Relaxed structures: NiSi

Films of NiSi with (001) faces were cut to different thicknesses. Each has the bulk's composition, and bare surfaces. The in-plane lattice was held at the bulk's, and all atoms relaxed.

NiSi (P213), relaxed in PBEsol (VASP):
{"group": "P2_13", "cell": {"a": 4.469}, "sites": [["Ni", "4a", 0.149, 0.149, 0.149], ["Si", "4a", 0.1535, 0.3465, 0.6535]]}

The (001) surface of NiSi (P213), 4.5 Å film, relaxed in PBEsol (VASP):
8
Lattice="4.4687 0 0 0 4.4687 0 0 0 16.1369" pbc="T T F"
Si 2.92 1.625 6.66
Ni 3.806 3.813 6.816
Si 1.569 3.835 7.121
Ni 0.643 1.564 7.315
Ni 2.877 0.671 8.822
Si 3.803 2.868 9.016
Ni 1.572 2.89 9.321
Si 0.685 0.609 9.477

The (001) surface of NiSi (P213), 6.7 Å film, relaxed in PBEsol (VASP):
12
Lattice="4.4687 0 0 0 4.4687 0 0 0 18.3713" pbc="T T F"
Si 2.997 1.564 6.534
Ni 3.87 3.814 6.739
Si 1.634 3.792 7.137
Ni 0.703 1.574 7.443
Ni 2.875 0.668 8.793
Si 3.777 2.876 8.807
Si 0.692 0.641 9.564
Ni 1.594 2.903 9.578
Ni 3.765 3.808 10.928
Si 2.835 1.558 11.235
Ni 0.599 1.58 11.632
Si 1.472 3.798 11.837

The (001) surface of NiSi (P213), 8.9 Å film, relaxed in PBEsol (VASP):
16
Lattice="4.4687 0 0 0 4.4687 0 0 0 20.6057" pbc="T T F"
Si 2.991 1.577 6.487
Ni 3.851 3.848 6.713
Si 1.616 3.832 7.107
Ni 0.695 1.615 7.44
Ni 2.831 0.668 8.781
Si 3.722 2.898 8.755
Si 0.641 0.684 9.575
Ni 1.528 2.908 9.689
Ni 3.763 3.795 10.917
Si 2.875 1.55 11.03
Ni 0.597 1.567 11.824
Si 1.488 3.805 11.851
Ni 2.929 0.62 13.166
Si 3.85 2.871 13.499
Ni 1.616 2.855 13.892
Si 0.757 0.657 14.119
